Relaxed structures: In6GaAs6Sb

One point defect at a time was put into In6GaAs6Sb: As vacancy (site 3 of 6); As interstitial; In interstitial. The perfect cell has 28 atoms. Its lattice was held, and the atoms relaxed.

In6GaAs6Sb (P1), relaxed in r2SCAN (our DFT code):
28
Lattice="0 -8.6397 0 9.4237 -2.1599 -0.0065 5.4491 2.1599 9.7968" pbc="T T T"
In 7.68 -8.64 0.389
In 7.68 -4.32 0.389
As 3.575 -6.48 1.266
As 3.575 -2.161 1.266
In 2.112 -4.321 1.747
In 2.112 -0.001 1.747
As 6.925 -8.639 2.907
As 6.925 -4.319 2.907
In 5.428 -6.479 3.164
In 5.428 -2.16 3.164
As 10.52 -6.479 4.178
As 10.52 -2.16 4.178
In 9.032 -8.64 4.524
In 9.032 -4.32 4.524
As 4.44 -6.479 5.619
As 4.44 -2.159 5.619
In 12.386 -6.48 6.053
In 12.386 -2.16 6.053
As 8.066 -4.32 6.998
As 8.066 0 6.998
In 6.541 -6.48 7.224
In 6.541 -2.161 7.224
As 11.159 -6.479 8.424
As 11.159 -2.159 8.424
Ga 9.853 -4.32 8.716
Ga 9.853 0 8.716
Sb 14.823 -4.32 9.767
Sb 14.823 0 9.767

In6GaAs6Sb (P1), relaxed in PBEsol (our DFT code):
28
Lattice="0 -8.6127 0 9.3804 -2.1532 -0.0051 5.4254 2.1532 9.7605" pbc="T T T"
In 7.645 -8.613 0.39
In 7.645 -4.307 0.39
As 3.557 -6.46 1.262
As 3.557 -2.154 1.262
In 2.101 -4.308 1.74
In 2.101 -0.002 1.74
As 6.894 -8.611 2.899
As 6.894 -4.305 2.899
In 5.402 -6.459 3.152
In 5.402 -2.153 3.152
As 10.475 -6.459 4.165
As 10.475 -2.153 4.165
In 8.994 -8.613 4.507
In 8.994 -4.307 4.507
As 4.419 -6.458 5.599
As 4.419 -2.152 5.599
In 12.331 -6.459 6.037
In 12.331 -2.153 6.037
As 8.028 -4.306 6.97
As 8.028 0 6.97
In 6.511 -6.46 7.195
In 6.511 -2.154 7.195
As 11.108 -6.459 8.395
As 11.108 -2.152 8.395
Ga 9.811 -4.307 8.683
Ga 9.811 0 8.683
Sb 14.756 -4.306 9.73
Sb 14.756 0 9.73

In6GaAs6Sb (P1), relaxed in N12 (VASP):
28
Lattice="0 -8.6042 0 9.3787 -2.151 -0.0053 5.4242 2.151 9.755" pbc="T T T"
In 7.647 -8.604 0.389
In 7.647 -4.302 0.389
As 3.555 -6.453 1.266
As 3.555 -2.151 1.266
In 2.101 -4.303 1.743
In 2.101 0 1.743
As 6.891 -8.603 2.891
As 6.891 -4.301 2.891
In 5.404 -6.453 3.151
In 5.404 -2.151 3.151
As 10.465 -6.454 4.162
As 10.465 -2.152 4.162
In 8.985 -8.606 4.506
In 8.985 -4.304 4.506
As 4.421 -6.452 5.595
As 4.421 -2.15 5.595
In 12.327 -6.452 6.022
In 12.327 -2.15 6.022
As 8.024 -4.301 6.967
As 8.024 0.001 6.967
In 6.509 -6.453 7.194
In 6.509 -2.15 7.194
As 11.115 -6.454 8.387
As 11.115 -2.152 8.387
Ga 9.811 -4.305 8.68
Ga 9.811 -0.003 8.68
Sb 14.755 -4.301 9.727
Sb 14.755 0.001 9.727

In6GaAs6Sb (P1), relaxed in r2SCAN+D4 (our DFT code):
28
Lattice="0 -8.6082 0 9.3898 -2.152 -0.0065 5.4294 2.152 9.7613" pbc="T T T"
In 7.65 -8.609 0.389
In 7.65 -4.305 0.389
As 3.562 -6.456 1.259
As 3.562 -2.152 1.259
In 2.104 -4.305 1.74
In 2.104 -0.001 1.74
As 6.9 -8.607 2.899
As 6.9 -4.303 2.899
In 5.407 -6.456 3.153
In 5.407 -2.152 3.153
As 10.485 -6.456 4.163
As 10.485 -2.152 4.163
In 9.002 -8.608 4.506
In 9.002 -4.304 4.506
As 4.423 -6.455 5.6
As 4.423 -2.151 5.6
In 12.341 -6.456 6.034
In 12.341 -2.152 6.034
As 8.038 -4.304 6.972
As 8.038 0 6.972
In 6.518 -6.457 7.196
In 6.518 -2.153 7.196
As 11.116 -6.456 8.394
As 11.116 -2.151 8.394
Ga 9.818 -4.304 8.684
Ga 9.818 0 8.684
Sb 14.769 -4.304 9.73
Sb 14.769 0 9.73

In6GaAs6Sb (P1), relaxed in HSE06 (our DFT code):
28
Lattice="0 -8.6521 0 9.4013 -2.163 -0.0042 5.4385 2.163 9.7819" pbc="T T T"
In 7.688 -8.65 0.383
In 7.688 -4.324 0.383
As 3.56 -6.49 1.274
As 3.56 -2.163 1.274
In 2.105 -4.326 1.74
In 2.105 0 1.74
As 6.907 -8.651 2.897
As 6.907 -4.324 2.897
In 5.426 -6.488 3.159
In 5.426 -2.162 3.159
As 10.488 -6.489 4.173
As 10.488 -2.163 4.173
In 9.007 -8.652 4.518
In 9.007 -4.326 4.518
As 4.43 -6.489 5.612
As 4.43 -2.163 5.612
In 12.358 -6.489 6.04
In 12.358 -2.163 6.04
As 8.037 -4.327 6.987
As 8.037 -0.001 6.987
In 6.523 -6.49 7.226
In 6.523 -2.164 7.226
As 11.142 -6.491 8.414
As 11.142 -2.165 8.414
Ga 9.835 -4.328 8.705
Ga 9.835 -0.002 8.705
Sb 14.783 -4.324 9.76
Sb 14.783 0.002 9.76

A neutral As vacancy (site 3 of 6) in In6GaAs6Sb (P1), 28-atom cell, relaxed in r2SCAN (our DFT code):
27
Lattice="0 -8.6397 0 9.4237 -2.1599 -0.0065 5.4491 2.1599 9.7968" pbc="T T T"
Sb 9.307 -2.182 -0.006
In 7.854 -8.493 0.453
As 3.493 -6.47 1.268
As 3.579 -2.142 1.362
In 1.994 -4.249 1.693
In 2.043 -0.033 1.839
As 6.97 -4.308 2.547
As 6.955 -8.641 2.94
In 5.492 -6.433 3.122
In 5.505 -2.208 3.181
As 10.531 -6.507 4.187
As 10.578 -2.185 4.347
In 9.006 -4.335 4.363
In 9.041 -8.669 4.61
As 4.513 -6.512 5.608
As 4.56 -2.204 5.651
In 12.458 -6.495 6.026
In 12.509 -2.223 6.266
As 8.081 -4.334 6.929
As 8.212 -0.064 7.143
In 6.597 -6.529 7.295
In 6.573 -2.172 7.38
As 11.302 -6.519 8.471
Ga 9.604 -4.809 8.76
Ga 10.049 -0.02 8.897
In 12.5 -1.796 9.418
Sb 14.617 -3.944 9.779

A neutral As vacancy (site 3 of 6) in In6GaAs6Sb (P1), 28-atom cell, relaxed in PBEsol (our DFT code):
27
Lattice="0 -8.6127 0 9.3804 -2.1532 -0.0051 5.4254 2.1532 9.7605" pbc="T T T"
Sb 9.109 -6.016 0.007
Sb 9.237 -2.208 0.012
In 7.845 -8.443 0.46
As 3.468 -6.45 1.27
As 3.566 -2.136 1.363
In 1.983 -4.233 1.693
In 2.032 -0.036 1.839
As 6.969 -4.315 2.48
As 6.922 -8.617 2.931
In 5.468 -6.408 3.113
In 5.504 -2.227 3.157
As 10.491 -6.489 4.184
In 8.961 -4.328 4.338
As 10.523 -2.18 4.338
In 8.996 -8.638 4.596
As 4.499 -6.508 5.6
As 4.558 -2.211 5.624
In 12.415 -6.483 6.019
In 12.458 -2.243 6.232
As 8.031 -4.317 6.897
As 8.178 -0.066 7.123
In 6.574 -6.516 7.291
In 6.538 -2.16 7.378
As 11.272 -6.498 8.454
Ga 9.578 -4.771 8.719
Ga 10.002 -0.011 8.866
In 12.353 -1.762 9.308

A neutral As vacancy (site 3 of 6) in In6GaAs6Sb (P1), 28-atom cell, relaxed in N12 (VASP):
27
Lattice="0 -8.6042 0 9.3787 -2.151 -0.0053 5.4242 2.151 9.755" pbc="T T T"
Sb 9.119 -6.073 0.008
Sb 9.251 -2.227 0.018
In 7.845 -8.48 0.455
As 3.48 -6.453 1.286
As 3.574 -2.15 1.364
In 1.99 -4.243 1.691
In 2.046 -0.046 1.827
As 6.965 -4.295 2.532
As 6.925 -8.607 2.922
In 5.486 -6.402 3.11
In 5.505 -2.208 3.167
As 10.48 -6.477 4.172
As 10.514 -2.172 4.317
In 8.965 -4.321 4.364
In 8.992 -8.622 4.586
As 4.505 -6.463 5.584
As 4.547 -2.207 5.626
In 12.389 -6.464 6
In 12.478 -2.204 6.151
As 8.038 -4.309 6.914
As 8.138 -0.052 7.095
In 6.555 -6.482 7.291
In 6.532 -2.162 7.371
As 11.267 -6.488 8.442
Ga 9.567 -4.779 8.737
Ga 9.93 0.052 8.838
In 12.406 -1.82 9.352

A neutral As vacancy (site 3 of 6) in In6GaAs6Sb (P1), 28-atom cell, relaxed in r2SCAN+D4 (our DFT code):
27
Lattice="0 -8.6082 0 9.3898 -2.152 -0.0065 5.4294 2.152 9.7613" pbc="T T T"
Sb 9.264 -2.174 -0.006
In 7.826 -8.45 0.454
As 3.478 -6.442 1.257
As 3.566 -2.129 1.356
In 1.987 -4.228 1.687
In 2.032 -0.029 1.831
As 6.943 -4.296 2.527
As 6.93 -8.607 2.933
In 5.464 -6.41 3.113
In 5.485 -2.201 3.167
As 10.498 -6.483 4.174
In 8.971 -4.322 4.338
As 10.539 -2.18 4.332
In 9.01 -8.636 4.595
As 4.495 -6.502 5.595
As 4.547 -2.199 5.63
In 12.42 -6.476 6.01
In 12.454 -2.229 6.255
As 8.052 -4.319 6.898
As 8.194 -0.068 7.123
In 6.579 -6.513 7.271
In 6.553 -2.163 7.354
As 11.264 -6.494 8.443
Ga 9.578 -4.779 8.72
Ga 10.026 -0.029 8.869
In 12.431 -1.785 9.373
Sb 14.563 -3.913 9.744

A neutral As vacancy (site 3 of 6) in In6GaAs6Sb (P1), 28-atom cell, relaxed in HSE06 (our DFT code):
27
Lattice="0 -8.6521 0 9.4013 -2.163 -0.0042 5.4385 2.163 9.7819" pbc="T T T"
Sb 9.287 -2.196 0.001
In 7.848 -8.517 0.448
As 3.479 -6.481 1.276
As 3.571 -2.149 1.362
In 1.992 -4.256 1.692
In 2.042 -0.038 1.841
As 6.948 -4.312 2.55
As 6.938 -8.648 2.927
In 5.478 -6.443 3.121
In 5.495 -2.206 3.178
As 10.506 -6.514 4.181
As 10.542 -2.187 4.344
In 8.984 -4.344 4.359
In 9.017 -8.675 4.597
As 4.502 -6.515 5.606
As 4.546 -2.199 5.645
In 12.433 -6.498 6.012
In 12.477 -2.218 6.249
As 8.056 -4.341 6.916
As 8.183 -0.06 7.121
In 6.579 -6.535 7.288
In 6.56 -2.175 7.367
As 11.289 -6.53 8.454
Ga 9.588 -4.814 8.75
Ga 10.018 -0.005 8.873
In 12.493 -1.821 9.433
Sb 14.593 -3.964 9.766

A neutral As interstitial in In6GaAs6Sb (P1), 28-atom cell, relaxed in r2SCAN (our DFT code):
29
Lattice="0 -8.6397 0 9.4237 -2.1599 -0.0065 5.4491 2.1599 9.7968" pbc="T T T"
In 7.47 -4.307 0.502
In 7.084 -8.604 0.672
As 9.605 -8.705 0.864
As 3.529 -6.457 1.326
As 3.86 -2.199 1.272
In 2.247 -4.163 1.825
In 2.327 -0.166 1.827
As 6.966 -4.344 3.058
As 6.661 -8.559 3.224
In 5.264 -6.342 3.311
In 5.455 -2.229 3.361
In 9.195 -8.63 3.98
As 10.626 -6.437 4.224
As 10.587 -2.221 4.174
In 9.102 -4.341 4.644
As 4.423 -6.448 5.788
As 4.424 -2.164 5.761
In 12.39 -2.146 6.092
In 12.4 -6.465 6.193
As 8.259 -0.026 6.692
As 8.011 -4.313 7.057
In 6.683 -6.608 7.155
In 6.649 -2.045 7.174
As 10.99 -6.454 8.42
As 11.105 -2.172 8.416
Ga 9.793 -0.037 8.62
Ga 9.77 -4.274 8.774
Sb 5.672 1.726 9.748
Sb 5.59 -1.827 9.762

A neutral As interstitial in In6GaAs6Sb (P1), 28-atom cell, relaxed in PBEsol (our DFT code):
29
Lattice="0 -8.6127 0 9.3804 -2.1532 -0.0051 5.4254 2.1532 9.7605" pbc="T T T"
In 7.36 -4.279 0.537
In 7.1 -8.597 0.642
As 9.653 -8.65 0.818
As 3.46 -6.443 1.334
As 3.895 -2.184 1.253
In 2.26 -4.104 1.841
In 2.321 -0.208 1.851
As 6.912 -4.348 3.09
As 6.652 -8.532 3.195
In 5.213 -6.346 3.296
In 5.442 -2.216 3.383
In 9.225 -8.596 3.748
As 10.587 -6.405 4.224
As 10.527 -2.226 4.181
In 9.042 -4.337 4.666
As 4.406 -6.442 5.781
As 4.4 -2.152 5.77
In 12.324 -2.138 6.093
In 12.351 -6.454 6.188
As 8.249 -0.024 6.573
In 6.66 -6.626 7.142
As 7.935 -4.304 7.062
In 6.633 -2.002 7.164
As 10.929 -6.438 8.391
As 11.017 -2.168 8.39
Ga 9.71 -0.031 8.548
Ga 9.707 -4.272 8.758
Sb 5.564 -1.743 9.749
Sb 5.63 1.684 9.738

A neutral As interstitial in In6GaAs6Sb (P1), 28-atom cell, relaxed in N12 (VASP):
29
Lattice="0 -8.6042 0 9.3787 -2.151 -0.0053 5.4242 2.151 9.755" pbc="T T T"
In 7.406 -4.289 0.522
In 7.197 -8.561 0.618
As 9.713 -8.642 0.874
As 3.509 -6.442 1.32
As 3.79 -2.184 1.273
In 2.206 -4.165 1.81
In 2.261 -0.156 1.811
As 6.681 -8.539 3.145
As 6.904 -4.325 3.058
In 5.26 -6.359 3.278
In 5.423 -2.197 3.316
In 9.125 -8.59 4.118
As 10.554 -6.403 4.204
As 10.519 -2.205 4.167
In 9.039 -4.314 4.624
As 4.396 -6.436 5.736
As 4.41 -2.154 5.714
In 12.345 -6.44 6.135
In 12.328 -2.149 6.066
As 8.191 -0.016 6.72
As 7.977 -4.303 7.034
In 6.621 -6.563 7.127
In 6.607 -2.055 7.14
As 10.991 -6.438 8.388
As 11.049 -2.169 8.381
Ga 9.772 -0.029 8.608
Ga 9.741 -4.28 8.742
Sb 5.527 -1.819 9.698
Sb 5.579 1.765 9.693

A neutral As interstitial in In6GaAs6Sb (P1), 28-atom cell, relaxed in r2SCAN+D4 (our DFT code):
29
Lattice="0 -8.6082 0 9.3898 -2.152 -0.0065 5.4294 2.152 9.7613" pbc="T T T"
In 7.421 -4.287 0.509
In 7.061 -8.576 0.666
As 9.583 -8.67 0.845
As 3.513 -6.434 1.324
As 3.86 -2.193 1.261
In 2.242 -4.14 1.821
In 2.325 -0.174 1.823
As 6.941 -4.331 3.059
As 6.638 -8.525 3.212
In 5.239 -6.319 3.303
In 5.438 -2.221 3.357
In 9.175 -8.598 3.92
As 10.594 -6.412 4.212
As 10.551 -2.216 4.16
In 9.07 -4.328 4.638
As 4.406 -2.155 5.747
As 4.407 -6.426 5.775
In 12.343 -2.137 6.074
In 12.358 -6.443 6.179
As 8.239 -0.027 6.644
As 7.972 -4.297 7.039
In 6.663 -6.594 7.131
In 6.627 -2.028 7.152
As 10.945 -6.429 8.389
As 11.055 -2.166 8.384
Ga 9.751 -0.035 8.577
Ga 9.729 -4.259 8.745
Sb 5.565 -1.8 9.732
Sb 5.648 1.704 9.718

A neutral As interstitial in In6GaAs6Sb (P1), 28-atom cell, relaxed in HSE06 (our DFT code):
29
Lattice="0 -8.6521 0 9.4013 -2.163 -0.0042 5.4385 2.163 9.7819" pbc="T T T"
In 7.485 -4.316 0.488
In 7.086 -8.621 0.684
As 9.602 -8.745 0.888
As 3.518 -6.462 1.326
As 3.822 -2.197 1.286
In 2.219 -4.179 1.814
In 2.311 -0.148 1.823
As 6.953 -4.342 3.035
As 6.653 -8.566 3.227
In 5.262 -6.348 3.294
In 5.449 -2.227 3.34
In 9.155 -8.643 4.079
As 10.589 -6.447 4.219
As 10.555 -2.215 4.169
In 9.081 -4.342 4.624
As 4.41 -2.169 5.735
As 4.408 -6.454 5.763
In 12.366 -2.149 6.073
In 12.372 -6.475 6.176
As 8.212 -0.021 6.719
As 8.001 -4.315 7.036
In 6.658 -6.592 7.129
In 6.622 -2.064 7.154
As 10.985 -6.464 8.416
As 11.1 -2.168 8.404
Ga 9.78 -0.032 8.628
Ga 9.759 -4.277 8.762
Sb 5.567 -1.88 9.73
Sb 5.678 1.728 9.711

A neutral In interstitial in In6GaAs6Sb (P1), 28-atom cell, relaxed in r2SCAN (our DFT code):
29
Lattice="0 -8.6397 0 9.4237 -2.1599 -0.0065 5.4491 2.1599 9.7968" pbc="T T T"
Sb 9.351 -6.496 0.025
Sb 9.395 -2.154 0.064
In 7.719 -4.304 0.363
In 7.704 -8.664 0.472
As 3.523 -2.166 1.347
As 3.383 -6.484 1.62
In 2.008 -4.253 1.884
In 2.036 -0.076 1.907
As 6.761 -4.311 2.8
As 6.911 -8.657 2.964
In 5.435 -6.521 3.226
In 5.367 -2.121 3.224
As 10.441 -6.46 4.313
As 10.42 -2.194 4.308
In 8.771 -4.337 4.4
In 8.992 -8.637 4.602
As 4.554 -6.474 5.688
As 4.441 -2.139 5.687
In 12.469 -6.56 6.124
In 12.449 -2.046 6.091
Ga 10.755 -4.31 6.392
As 7.944 -4.312 6.996
As 8.09 -0.006 7.097
In 6.529 -2.11 7.287
In 6.584 -6.523 7.355
As 11.196 -6.592 8.522
As 11.172 -2.051 8.479
Ga 9.859 0.005 8.826
In 9.777 -4.325 9.012

A neutral In interstitial in In6GaAs6Sb (P1), 28-atom cell, relaxed in PBEsol (our DFT code):
29
Lattice="0 -8.6127 0 9.3804 -2.1532 -0.0051 5.4254 2.1532 9.7605" pbc="T T T"
Sb 9.315 -6.482 0.028
Sb 9.343 -2.144 0.06
In 7.685 -4.299 0.342
In 7.658 -8.633 0.464
As 3.508 -2.159 1.338
As 3.341 -6.472 1.645
In 1.997 -4.232 1.889
In 2.01 -0.093 1.907
As 6.714 -4.292 2.766
As 6.885 -8.635 2.954
In 5.417 -6.505 3.207
In 5.334 -2.11 3.222
As 10.398 -6.43 4.314
As 10.373 -2.201 4.309
In 8.716 -4.328 4.371
In 8.962 -8.611 4.579
As 4.572 -6.445 5.673
As 4.404 -2.128 5.676
In 12.424 -6.552 6.105
In 12.408 -2.014 6.065
Ga 10.728 -4.288 6.37
As 7.923 -4.29 6.963
As 8.061 -0.013 7.064
In 6.585 -6.5 7.341
In 6.498 -2.103 7.257
As 11.114 -2.066 8.432
As 11.134 -6.55 8.479
Ga 9.821 0.002 8.788
In 9.699 -4.31 9.002

A neutral In interstitial in In6GaAs6Sb (P1), 28-atom cell, relaxed in N12 (VASP):
29
Lattice="0 -8.6042 0 9.3787 -2.151 -0.0053 5.4242 2.151 9.755" pbc="T T T"
Sb 9.309 -6.47 0.033
Sb 9.344 -2.141 0.065
In 7.683 -4.288 0.36
In 7.662 -8.622 0.466
As 3.506 -2.157 1.343
As 3.363 -6.459 1.623
In 2.001 -4.234 1.885
In 2.023 -0.078 1.901
As 6.734 -4.29 2.787
As 6.878 -8.621 2.948
In 5.415 -6.491 3.21
In 5.343 -2.113 3.212
As 10.392 -6.429 4.305
As 10.372 -2.187 4.296
In 8.732 -4.317 4.392
In 8.946 -8.601 4.586
As 4.546 -6.451 5.664
As 4.407 -2.133 5.663
In 12.414 -6.545 6.089
In 12.392 -2.031 6.059
Ga 10.734 -4.293 6.366
As 7.916 -4.294 6.967
As 8.039 -0.013 7.063
In 6.558 -6.493 7.328
In 6.488 -2.111 7.259
As 11.121 -2.054 8.434
As 11.142 -6.548 8.471
Ga 9.807 0.007 8.78
In 9.716 -4.303 8.977

A neutral In interstitial in In6GaAs6Sb (P1), 28-atom cell, relaxed in r2SCAN+D4 (our DFT code):
29
Lattice="0 -8.6082 0 9.3898 -2.152 -0.0065 5.4294 2.152 9.7613" pbc="T T T"
Sb 9.319 -6.474 0.021
Sb 9.361 -2.145 0.062
In 7.691 -4.289 0.357
In 7.673 -8.632 0.47
As 3.511 -2.159 1.34
As 3.366 -6.462 1.619
In 1.999 -4.236 1.878
In 2.027 -0.079 1.902
As 6.734 -4.293 2.785
As 6.888 -8.625 2.956
In 5.415 -6.497 3.214
In 5.346 -2.113 3.213
As 10.406 -6.434 4.3
As 10.382 -2.189 4.295
In 8.737 -4.323 4.381
In 8.964 -8.606 4.582
As 4.541 -6.449 5.669
As 4.424 -2.13 5.667
In 12.426 -6.536 6.106
In 12.405 -2.036 6.071
Ga 10.717 -4.293 6.373
As 7.918 -4.296 6.969
As 8.066 -0.006 7.069
In 6.564 -6.5 7.328
In 6.508 -2.101 7.257
As 11.128 -2.044 8.447
As 11.152 -6.567 8.491
Ga 9.823 0.005 8.794
In 9.739 -4.309 8.984

A neutral In interstitial in In6GaAs6Sb (P1), 28-atom cell, relaxed in HSE06 (our DFT code):
29
Lattice="0 -8.6521 0 9.4013 -2.163 -0.0042 5.4385 2.163 9.7819" pbc="T T T"
Sb 9.33 -6.504 0.041
Sb 9.367 -2.149 0.064
In 7.706 -4.308 0.357
In 7.679 -8.671 0.46
As 3.504 -2.162 1.349
As 3.366 -6.492 1.634
In 2.002 -4.254 1.894
In 2.016 -0.072 1.908
As 6.74 -4.307 2.785
As 6.901 -8.674 2.953
In 5.438 -6.531 3.208
In 5.346 -2.12 3.219
As 10.414 -6.465 4.318
As 10.39 -2.204 4.31
In 8.732 -4.344 4.405
In 8.968 -8.652 4.604
As 4.579 -6.49 5.672
As 4.418 -2.148 5.678
In 12.458 -6.601 6.104
In 12.435 -2.031 6.069
Ga 10.763 -4.321 6.386
As 7.925 -4.312 6.995
As 8.061 -0.02 7.088
In 6.494 -2.12 7.287
In 6.585 -6.532 7.355
As 11.172 -6.588 8.489
As 11.159 -2.061 8.452
Ga 9.842 0.003 8.811
In 9.744 -4.323 9.014
